Cubic RbKHgTe from first principles

The starting structure is a calculated one from the Alexandria database (agm001347443).

HSE06: hybrid DFT (VASP), gave the structure
r2SCAN: meta-GGA DFT (VASP), relaxed for itself
PET-OMat-S: machine-learned potential, relaxed for itself
rMS-RPBEl: meta-GGA DFT (VASP), relaxed for itself

Computing times, on virtual CPUs of a shared Intel Xeon server
Method | k-points | One run
HSE06 (VASP) | 4×4×4 | 5.1 min on 2 CPUs
r2SCAN (VASP) | 7×7×7 | 1.7 min on 1 CPU
rMS-RPBEl (VASP) | 7×7×7 | 1.9 min on 1 CPU
r2SCAN+D3(BJ) (VASP) | 7×7×7 | 2.4 min on 1 CPU
DD-RSH-CAM (VASP) | 4×4×4 | 4.7 min on 2 CPUs
PET-OMat-S | n/a | under 1 s on 1 CPU
One run is the wall time to compute the 4-atom cell from scratch, at fixed geometry with those k-points, plus any analysis of its bands, orbitals and charges, which differs between methods. One run of DD-RSH-CAM (VASP) leaves out the run for its permittivity. Semilocal runs correct the energies, forces and stresses of HSE06 (VASP) for a coarse k-mesh, and a single run's time leaves them out.

Spin-orbit coupling is left out of the properties listed below, though the crystal holds Hg and Te. rMS-RPBEl is a regularised meta-GGA “made simple”, meant for molecules on metals. rMS-RPBEl typically makes a semiconductor's gap 0.8 eV too narrow.

The crystal is cubic (F-43m). Its primitive cell in POSCAR format:
RbKHgTe
1.0
0 4.2751 4.2751
4.2751 0 4.2751
4.2751 4.2751 0
K Rb Te Hg
1 1 1 1
Direct
0.5 0.5 0.5
0 0 0
0.25 0.25 0.25
0.75 0.75 0.75

At 0 K, PBEsol in the program Quantum ESPRESSO finds no imaginary vibration at the zone centre.

Property | Method and value
Band gap (eV) | HSE06 gives 2.47, r2SCAN gives 2.27, rMS-RPBEl gives 2.16
Formation energy (eV/atom) | HSE06 gives −0.828, r2SCAN gives −0.908, PET-OMat-S gives −0.766, rMS-RPBEl gives −0.775
Volume per atom (Å³) | HSE06 gives 39.07, r2SCAN gives 37.97, PET-OMat-S gives 39.52, rMS-RPBEl gives 42.57
Bulk modulus (GPa) | PET-OMat-S gives 13
Harmonic-mean electron mass (m_e) | r2SCAN gives 0.386, rMS-RPBEl gives 0.414
Harmonic-mean hole mass (m_e) | r2SCAN gives 0.66, rMS-RPBEl gives 0.86
Shear modulus (GPa) | PET-OMat-S gives 8
Debye temperature from elasticity (K) | PET-OMat-S gives 124

In HSE06 the gap is direct; the valence edge is mainly Te p and Hg s.